Relaxed structures: Ag2W2O7

In Ag2W2O7, one Ag atom in 8 (site 1 of 2) was replaced by Co or Pb. All runs used one cell of 44 atoms, in which the atoms and the lattice relaxed.

Co substituting for Ag (site 1 of 2) in Ag2W2O7 (P-1), 1 in 8, spin-polarized, relaxed in r2SCAN:
44
Lattice="-4.3019 6.8254 -0.0989 -1.3104 -4.6457 7.1534 6.4894 2.1022 7.3129" pbc="T T T"
W -3.268 5.514 0.314
O 0.186 -0.776 2.152
Ag -0.941 2.128 3.291
O -3.306 2.765 3.605
O -0.452 6.116 3.596
Ag 1.307 0.09 3.822
O 2.192 4.857 5.023
O 0.4 -1.752 5.102
O 0.183 2.961 5.081
W 2.129 3.133 5.18
W -3.879 3.347 5.18
Ag -1.373 0.177 5.355
Ag 0.431 6.932 5.418
O 1.994 0.971 5.78
O -4.026 1.174 5.753
O 3.86 2.948 5.974
O -2.228 3.177 6.13
O -2.363 -1.588 6.555
O -0.38 5.165 6.795
W -0.545 3.46 6.873
O -0.438 1.149 7.126
O 1.389 3.041 7.202
O 1.324 7.996 7.174
O -0.442 -3.489 7.309
W 1.464 0.759 7.521
O 1.28 -0.959 7.749
O 3.068 5.915 7.73
O 3.124 1.108 8.289
O -2.93 1.19 8.294
O -1.04 3.144 8.633
O 4.825 3.224 8.64
Co 0.257 -2.253 8.83
Ag 2.321 4.077 9.013
W -1.219 1.008 9.135
O -1.125 -0.763 9.166
W 4.771 1.034 9.24
O 0.687 1.261 9.318
O 0.497 6.14 9.365
Ag -0.277 4.187 10.476
O 1.036 -2.117 10.65
O 4.169 1.659 10.791
Ag 1.772 2.161 11.134
O 0.731 5.117 12.248
W 4.129 -1.187 14.07

Co substituting for Ag (site 1 of 2) in Ag2W2O7 (P-1), 1 in 8, spin-polarized, relaxed in PBEsol:
44
Lattice="-4.3601 6.8461 -0.0844 -1.2855 -4.6194 7.0377 6.5003 2.074 7.2087" pbc="T T T"
W -3.318 5.55 0.342
O 0.171 -0.769 2.138
Ag -0.943 2.136 3.235
O -3.287 2.802 3.528
O -0.433 6.071 3.612
Ag 1.147 0.185 3.777
O 0.435 -1.737 5.014
O 0.158 3.004 4.996
O 2.207 4.877 5.002
W 2.122 3.141 5.106
W -3.891 3.378 5.105
Ag -1.412 0.196 5.27
Ag 0.441 6.912 5.351
O 1.952 1.001 5.64
O -4.047 1.228 5.655
O 3.869 2.926 5.866
O -2.255 3.227 6.075
O -2.346 -1.568 6.448
O -0.377 5.179 6.735
W -0.552 3.466 6.779
O -0.472 1.182 6.996
O 1.396 3.032 7.121
O 1.275 7.992 7.064
O -0.418 -3.471 7.205
W 1.443 0.766 7.405
O 1.215 -0.96 7.616
O 3.033 5.916 7.646
O 3.131 1.053 8.134
O -2.954 1.225 8.208
O 4.821 3.179 8.534
O -1.016 3.133 8.56
Co 0.208 -2.212 8.695
Ag 2.349 4.062 8.886
O -1.119 -0.754 9.001
W -1.228 1.031 9.006
W 4.757 1.011 9.105
O 0.703 1.25 9.188
O 0.453 6.132 9.243
Ag -0.181 4.154 10.316
O 0.998 -2.015 10.43
O 4.124 1.616 10.662
Ag 1.767 2.16 10.974
O 0.721 5.135 12.052
W 4.158 -1.206 13.84

Pb substituting for Ag (site 1 of 2) in Ag2W2O7 (P-1), 1 in 8, relaxed in r2SCAN:
44
Lattice="-4.2404 6.8729 -0.1171 -1.1843 -4.6262 7.2915 6.5744 2.2077 7.664" pbc="T T T"
W -3.274 5.472 0.228
O -1.48 1.115 1.4
O 0.196 -0.862 2.162
Ag -0.811 2.12 3.443
O -3.199 2.685 3.591
O -0.584 6.429 3.557
Ag 1.3 0.009 4.167
O 0.565 -1.869 5.194
O 0.456 3.01 5.199
W -3.738 3.266 5.182
O 2.286 5.078 5.352
Ag -1.312 0.235 5.52
W 2.317 3.355 5.519
Ag 0.47 7.101 5.539
O -3.886 1.103 5.794
O 2.167 1.137 6.114
O -2.041 3.083 6.085
O 3.921 3.213 6.545
O -0.386 5.247 6.727
O -2.012 -1.578 6.821
W -0.451 3.548 6.944
O -0.264 -3.677 7.32
O -0.309 1.238 7.342
O 1.418 3.221 7.493
O 1.431 8.096 7.492
W 1.6 0.955 7.841
O 3.185 5.976 8.047
O 1.515 -0.78 8.054
O -2.809 1.234 8.357
O 3.187 1.383 8.705
O -1.139 3.388 8.673
Pb 0.834 -2.657 9.236
W -1.164 1.125 9.315
Ag 2.381 4.209 9.36
O -1.095 -0.602 9.568
W 4.878 1.159 9.641
O 0.705 1.49 9.568
O 0.521 6.303 9.643
Ag -0.096 4.337 10.789
O 4.385 1.754 11.237
O 1.85 -1.819 11.28
Ag 1.857 2.35 11.438
O 0.944 5.287 12.693
W 4.4 -1.075 14.603

Pb substituting for Ag (site 1 of 2) in Ag2W2O7 (P-1), 1 in 8, relaxed in PBEsol:
44
Lattice="-4.275 6.8895 -0.1204 -1.1419 -4.6107 7.1774 6.5793 2.1776 7.5687" pbc="T T T"
W -3.318 5.489 0.218
O -1.456 1.103 1.409
O 0.203 -0.866 2.139
Ag -0.74 2.089 3.377
O -3.157 2.694 3.478
O -0.642 6.422 3.554
Ag 1.264 0.03 4.117
O 0.631 -1.877 5.087
O 0.457 3.02 5.108
W -3.718 3.27 5.071
O 2.291 5.079 5.282
Ag -1.298 0.249 5.435
W 2.326 3.349 5.445
Ag 0.408 7.103 5.464
O -3.888 1.13 5.656
O 2.163 1.158 6.001
O -2.036 3.103 5.991
O 3.927 3.212 6.468
O -0.374 5.256 6.643
O -1.943 -1.563 6.718
W -0.44 3.547 6.841
O -0.209 -3.691 7.206
O -0.317 1.253 7.216
O 1.432 3.22 7.415
O 1.387 8.088 7.366
W 1.598 0.966 7.741
O 1.511 -0.775 7.929
O 3.145 5.954 7.935
O -2.806 1.244 8.227
O 3.194 1.367 8.596
O -1.127 3.379 8.58
Pb 0.876 -2.676 9.119
W -1.168 1.146 9.188
Ag 2.374 4.206 9.241
O -1.089 -0.586 9.431
W 4.88 1.14 9.524
O 0.712 1.501 9.455
O 0.491 6.291 9.508
Ag -0.097 4.355 10.632
O 1.925 -1.792 11.089
O 4.397 1.713 11.136
Ag 1.808 2.372 11.29
O 0.956 5.29 12.481
W 4.462 -1.098 14.389
